Relaxed structures: GaAl2N3

In GaAl2N3, every Ga atom was replaced by B or In. Each began in the structure of GaAl2N3, and the atoms and the lattice relaxed within its symmetry.

GaAl2N3 (Immm), relaxed in PBE (VASP):
{"group": "Immm", "cell": {"a": 2.928, "b": 4.139, "c": 8.79}, "sites": [["Al", "4j", 0, 0.5, 0.3329], ["Ga", "2d", 0, 0.5, 0], ["N", "2a", 0, 0, 0], ["N", "4i", 0, 0, 0.3269]]}

BAl2N3 (Immm), unstable to distortion according to a learned potential, relaxed in PBE (VASP):
{"group": "Immm", "cell": {"a": 2.722, "b": 4.037, "c": 8.217}, "sites": [["Al", "4j", 0, 0.5, 0.3373], ["B", "2d", 0, 0.5, 0], ["N", "2a", 0, 0, 0], ["N", "4i", 0, 0, 0.3494]]}

InAl2N3 (Immm), held on the lattice of GaAl2N3, relaxed in PBE (VASP):
{"group": "Immm", "cell": {"a": 2.928, "b": 4.139, "c": 8.79}, "sites": [["Al", "4j", 0, 0.5, 0.3308], ["In", "2d", 0, 0.5, 0], ["N", "2a", 0, 0, 0], ["N", "4i", 0, 0, 0.3137]]}
